Computed properties of CuScCl2Br2 (Cm)

CuScCl2Br2 was modelled from CuGaCl2Br2 (Cm; itself made from CdCl2 by substitution) by replacing Ga by Sc.

How was it computed?
We optimised the atoms and lattice with plane-wave PBE+D3(BJ) in VASP, keeping the symmetry. We then ran the hybrid PBEsol0 (VASP) on the result. For comparison we relaxed it with the machine-learned potential PET-MAD-S 1.6+D3(BJ).

Computing times, on virtual CPUs of a shared server
Method | k-points | One run
PBE+D3(BJ) (VASP) | 7×7×4 | not given
r2SCAN (GPAW) | 7×7×4 | 4.5 min on 6 CPUs
PBEsol0 (VASP) | 4×4×2 | not given
PET-MAD-S 1.6+D3(BJ) | n/a | under 1 s on 1 CPU
One run is the wall time to compute the 6-atom cell from scratch, at fixed geometry with those k-points, plus any analysis of its bands, orbitals and charges, which differs between methods.

A machine-learned potential finds that this structure, once disturbed, distorts and gains at least 20 meV per atom. The formation energy's elemental references include the Br2 molecule.

Where are the atoms?
data_CuScCl2Br2
_symmetry_space_group_name_H-M 'Cm'
_symmetry_Int_Tables_number 8
_cell_length_a 12.367
_cell_length_b 3.693
_cell_length_c 6.495
_cell_angle_alpha 90
_cell_angle_beta 96.36
_cell_angle_gamma 90
loop_
_atom_site_label
_atom_site_fract_x
_atom_site_fract_y
_atom_site_fract_z
Cl1 0.3861 0 0.1344
Cl2 0.8755 0 0.5931
Cu1 0.0083 0 0.0577
Sc1 0.4916 0 0.4816
Br1 0.135 0 0.3799
Br2 0.6035 0 0.8532

What is known of its stability?
At 0 K, local-orbital LDA in the program CP2K finds no imaginary vibration at the zone centre, though PET-MAD-S 1.6+D3(BJ) finds it unstable against strain.

What does the calculation predict?
Property | PBE+D3(BJ) | PBEsol0 | PET-MAD-S 1.6+D3(BJ)
Band gap (eV) | 0.68 | 2.83 | n/a
Formation energy (eV/atom) | −1.472 | n/a | −1.683
Volume per atom (Å³) | 24.57 | n/a | 24.13
Highest TO phonon at Γ (cm⁻¹) | n/a | n/a | 324

In PBE+D3(BJ) the gap is nearly direct; the valence edge is mainly Cu d; the conduction edge is mainly Sc d.